Al2B2NAs3 (Cm)

This crystal was built from In2B2PAs3 (Cm; itself made from BAs by substitution) by replacing In by Al, then replacing P by N.

The geometry is from r2SCAN (500 eV cutoff) under symmetry constraints. Values from the hybrid HSE06, PBEsol and the machine-learned potential MACE-MPA-0 follow a separate relaxation.

Computing times, on virtual CPUs of a shared AMD EPYC server
Method | k-points | One run
r2SCAN | 10×6×10 | 2.2 min on 1 CPU
PBEsol | 10×6×10 | 1.7 min on 1 CPU
HSE06 | 10×6×10 | 2 min on 8 CPUs
MACE-MPA-0 | n/a | under 1 s on 1 CPU
One run is the wall time to compute the 8-atom cell from scratch, at fixed geometry with those k-points, plus any analysis of its bands, orbitals and charges, which differs between methods.

An atom moved by 0.9 Å as the cell relaxed, so its bonds may not be those that it was built with. The cell's proportions changed by 31% as it relaxed. The density of states is a broadened average over interpolated bands, and can be 20% or more from the value at the Fermi level itself.

The crystal is monoclinic (Cm). Its primitive cell in extended XYZ format, in Å:
8
Lattice="0 3.4747 0 -2.4512 0 5.9669 3.7004 -1.7373 6.1462" pbc="T T T"
B -1.217 1.737 7.725
B 1.276 0 11.578
N -0.142 1.737 0.913
As 1.466 1.737 10.436
As 0.579 1.737 6.619
As 1.282 0 2.948
Al 0.159 0 5.063
Al 2.831 1.737 7.735

Band gap (eV): r2SCAN gives 0.08, HSE06 gives 0.44, PBEsol gives 0.00
Formation energy (eV/atom): r2SCAN gives −0.181, HSE06 gives −0.154, PBEsol gives −0.110, MACE-MPA-0 gives −0.124
Volume per atom (Å³): r2SCAN gives 16.13, HSE06 gives 16.16, PBEsol gives 15.44, MACE-MPA-0 gives 16.69
Bulk modulus (GPa): MACE-MPA-0 gives 52
Density of states at E_F (states/eV per atom): PBEsol gives 0.19
Highest phonon at Γ (cm⁻¹): r2SCAN gives 1073, PBEsol gives 1017, MACE-MPA-0 gives 780

At 0 K, r2SCAN finds no imaginary vibration at the zone centre.